Relaxed structures: NaInI4

In NaInI4, every I atom was replaced by Cl or Br. Each began in the structure of NaInI4, and the atoms and the lattice relaxed within its symmetry.

NaInI4 (I-4), relaxed in PBEsol (our DFT code):
{"group": "I-4", "cell": {"a": 7.293, "c": 10.653}, "sites": [["I", "8g", 0.1935, 0.2524, 0.6102], ["In", "2d", 0, 0.5, 0.75], ["Na", "2a", 0, 0, 0]]}

NaInI4 (I-4), relaxed in LDA (GPAW) (doubtful: it relaxed to a cell whose proportions differ from the given one's by over 8%):
{"group": "I-4", "cell": {"a": 7.205, "c": 9.544}, "sites": [["I", "8g", 0.2005, 0.2419, 0.6084], ["In", "2d", 0, 0.5, 0.75], ["Na", "2a", 0, 0, 0]]}

NaInI4 (I-4), relaxed in r2SCAN+rVV10 (VASP):
{"group": "I-4", "cell": {"a": 7.341, "c": 10.053}, "sites": [["I", "8g", 0.2044, 0.2483, 0.6143], ["In", "2d", 0, 0.5, 0.75], ["Na", "2a", 0, 0, 0]]}

NaInCl4 (I-4), relaxed in PBEsol (our DFT code) (doubtful: two programs disagree under PBEsol):
{"group": "I-4", "cell": {"a": 7.422, "c": 7.386}, "sites": [["Cl", "8g", 0.187, 0.6915, 0.9259], ["In", "2d", 0, 0.5, 0.75], ["Na", "2a", 0, 0, 0]]}

NaInBr4 (I-4), relaxed in PBEsol (our DFT code):
{"group": "I-4", "cell": {"a": 7.525, "c": 8.137}, "sites": [["Br", "8g", 0.1894, 0.2913, 0.5827], ["In", "2d", 0, 0.5, 0.75], ["Na", "2a", 0, 0, 0]]}

NaInBr4 (I-4), relaxed in LDA (GPAW):
{"group": "I-4", "cell": {"a": 7.295, "c": 7.487}, "sites": [["Br", "8g", 0.1884, 0.2791, 0.5726], ["In", "2d", 0, 0.5, 0.75], ["Na", "2a", 0, 0, 0]]}

NaInBr4 (I-4), relaxed in r2SCAN+rVV10 (VASP):
{"group": "I-4", "cell": {"a": 7.271, "c": 8.178}, "sites": [["Br", "8g", 0.196, 0.2733, 0.5937], ["In", "2d", 0, 0.5, 0.75], ["Na", "2a", 0, 0, 0]]}
